Relaxed structures: HfZrO4

Films of HfZrO4 with (010) faces were cut to different thicknesses. Each has the bulk's composition, and bare surfaces. Indices refer to the conventional cell of the ordered crystal (Pc). The in-plane lattice was held at the bulk's, and all atoms relaxed.

HfZrO4 (Pc), relaxed in PBE (VASP):
{"group": "Pc", "cell": {"a": 5.105, "b": 5.075, "c": 5.295, "beta": 90.2}, "sites": [["Hf", "2a", 0.2402, 0.2671, 0.9662], ["O", "2a", 0.3824, 0.0635, 0.6392], ["O", "2a", 0.4872, 0.464, 0.2697], ["O", "2a", 0.8854, 0.0696, 0.8688], ["O", "2a", 0.9912, 0.464, 0.2265], ["Zr", "2a", 0.7396, 0.2652, 0.5295]]}

The (010) surface of HfZrO4 (Pc), 5.1 Å film, relaxed in PBE (VASP):
12
Lattice="5.2949 0 0 -0.0178 5.105 0 0 0 17.4295" pbc="T T F"
O 3.571 2.084 6.596
O 4.385 4.657 6.597
Zr 3.022 3.669 7.6
Hf 4.906 1.117 7.683
O 1.216 2.461 8.28
O 1.365 5.033 8.279
O 3.863 2.461 9.15
O 4.012 5.033 9.15
Hf 2.259 1.117 9.747
Zr 0.375 3.669 9.83
O 0.924 2.084 10.833
O 1.738 4.657 10.832

The (010) surface of HfZrO4 (Pc), 10.1 Å film, relaxed in PBE (VASP):
24
Lattice="5.2949 0 0 -0.0178 5.105 0 0 0 22.5043" pbc="T T F"
O 3.58 2.129 6.569
O 4.401 4.697 6.581
Zr 2.995 3.714 7.563
Hf 4.946 1.165 7.663
O 1.298 2.436 8.42
O 1.288 5.011 8.436
O 3.967 0.001 9.058
O 3.931 2.537 9.052
Hf 2.38 1.208 9.882
Zr 0.23 3.762 9.891
O 1.971 4.426 10.845
O 0.668 1.851 10.864
O 3.315 1.851 11.641
O 4.619 4.426 11.659
Hf 5.027 1.208 12.622
Zr 2.877 3.762 12.614
O 1.32 0.001 13.446
O 1.283 2.537 13.452
O 3.946 2.436 14.084
O 3.935 5.011 14.069
Hf 2.298 1.165 14.841
Zr 0.347 3.714 14.941
O 0.933 2.129 15.935
O 1.754 4.697 15.923

The (010) surface of HfZrO4 (Pc), 15.2 Å film, relaxed in PBE (VASP):
36
Lattice="5.2949 0 0 -0.0178 5.105 0 0 0 27.579" pbc="T T F"
O 3.585 2.15 6.565
O 4.402 4.717 6.578
Zr 2.994 3.733 7.558
Hf 4.951 1.184 7.661
O 1.305 2.451 8.43
O 1.282 5.027 8.447
O 3.941 2.56 9.045
O 3.961 0.024 9.052
Hf 2.395 1.233 9.888
Zr 0.216 3.786 9.898
O 0.695 1.905 10.897
O 1.954 4.478 10.875
O 3.334 1.862 11.621
O 4.612 4.433 11.647
Hf 5.082 1.188 12.616
Zr 2.815 3.74 12.608
O 1.391 2.457 13.586
O 1.205 5.031 13.586
O 4.039 2.457 13.993
O 3.853 5.031 13.993
Hf 2.435 1.188 14.963
Zr 0.167 3.74 14.971
O 1.965 4.433 15.932
O 0.686 1.862 15.958
O 3.343 1.905 16.682
O 4.602 4.478 16.704
Hf 5.043 1.233 17.691
Zr 2.863 3.786 17.681
O 1.313 0.024 18.527
O 1.294 2.56 18.534
O 3.953 2.451 19.149
O 3.93 5.027 19.132
Hf 2.304 1.184 19.918
Zr 0.346 3.733 20.021
O 0.937 2.15 21.014
O 1.755 4.717 21.001
